MgHg4S2Se3 (Imm2)

This crystal was modelled from CdHg4S2Se3 (Imm2; itself made from CdHg4Se5 by substitution) by replacing Cd by Mg.

How was it computed?
VASP relaxed the cell in r2SCAN, with PBE PAW potentials (Mg, S, Se, Hg), a 450 eV cutoff, Gaussian smearing of 0.02 eV. That geometry also served for the hybrid HSE06 (VASP). A copy was also relaxed with PBEsol (VASP) and the machine-learned potential PET-MAD-S 1.6.

Computing times, on virtual CPUs of a shared Intel Xeon server
Method | k-points | One run
r2SCAN (VASP) | 6×6×6 | 3.8 min on 8 CPUs
PBEsol (VASP) | 6×6×6 | 2.6 min on 2 CPUs
HSE06 (VASP) | 4×4×4 | 17 min on 16 CPUs
PET-MAD-S 1.6 | n/a | under 1 s on 1 CPU
One run is the wall time to compute the 10-atom cell from scratch, at fixed geometry with those k-points, plus any analysis of its bands, orbitals and charges, which differs between methods.

Spin-orbit coupling is left out of the properties listed below, though the crystal holds Hg. The formation energy's elemental references include the S8 molecule.

Where are the atoms?
The crystal is orthorhombic (Imm2). Its primitive cell in extended XYZ format, in Å:
10
Lattice="0 -4.2869 0 -4.2875 0 0 2.1438 -2.1434 -14.9726" pbc="T T T"
S -2.144 -4.287 -7.392
S 0 -2.143 -4.518
Se 0 -2.143 -10.423
Se -2.144 -4.287 -13.618
Se -2.144 -4.287 -1.48
Mg -2.144 -2.143 -0.064
Hg 0 -4.287 -3.079
Hg -2.144 -2.143 -5.954
Hg 0 -4.287 -8.832
Hg -2.144 -2.143 -12.014

Mg has 4 Se at 2.57 Å.

What does the calculation predict?
Property | r2SCAN | HSE06 | PBEsol | PET-MAD-S 1.6
Band gap (eV) | 0.13 | 0.63 | 0.00 | n/a
Formation energy (eV/atom) | −0.459 | n/a | −0.383 | −0.480
Volume per atom (Å³) | 27.52 | n/a | 27.00 | 27.58
Bulk modulus (GPa) | n/a | n/a | n/a | 49

The r2SCAN gap is so narrow that the bands may be crossed or inverted.

What is known of its stability?
At 0 K, PET-MAD-S 1.6 finds no imaginary vibration in a supercell of 40 atoms.